Relaxed structures: ZrCl3

One point defect at a time was put into ZrCl3: Zr vacancy; N interstitial. The perfect cell has 24 atoms. Its lattice was held, and the atoms relaxed.

A neutral Zr vacancy in ZrCl3 (P63/mcm), 24-atom cell, relaxed in PBE+D3(BJ) (VASP):
{"group": "R-3m", "cell": {"a": 10.978, "c": 18.024}, "sites": [["Cl", "18h", 0.1021, 0.2042, 0.7474], ["Cl", "18h", 0.1072, 0.2145, 0.0838], ["Cl", "18h", 0.1096, 0.2193, 0.4155], ["Zr", "3a", 0, 0, 0], ["Zr", "6c", 0, 0, 0.1658], ["Zr", "6c", 0, 0, 0.3571]]}

A neutral N interstitial in ZrCl3 (P63/mcm), 24-atom cell, relaxed in PBE+D3(BJ) (VASP):
25
Lattice="3.1691 -5.489 6.0081 6.3382 0 -6.0081 3.1691 5.489 6.0081" pbc="T T T"
Zr 6.301 0.025 -3.009
Cl 7.454 -1.704 -1.549
Cl 4.276 -0.139 -1.469
Cl 7.24 1.813 -1.476
Zr 6.352 -0.034 -0.019
Cl 5.394 -1.827 1.495
Cl 8.424 -0.017 1.459
Cl 2.015 0.079 1.516
Cl 5.347 1.701 1.505
Cl 8.485 3.766 1.459
Cl 8.427 -3.656 1.643
Zr 6.413 -0.049 3.009
Cl 4.218 -3.568 4.532
Cl 7.498 -1.761 4.532
Cl 4.385 -0.294 4.494
Cl 10.595 0.451 4.494
Cl 7.442 1.727 4.471
Cl 4.106 2.61 4.451
N 3.712 4.258 4.519
Zr 3.154 -5.392 5.95
Zr 6.398 0.002 6.024
Cl 5.39 1.842 7.371
Cl 8.414 -0.021 7.55
Cl 5.35 -1.705 7.571
Zr 6.356 0.111 9.086
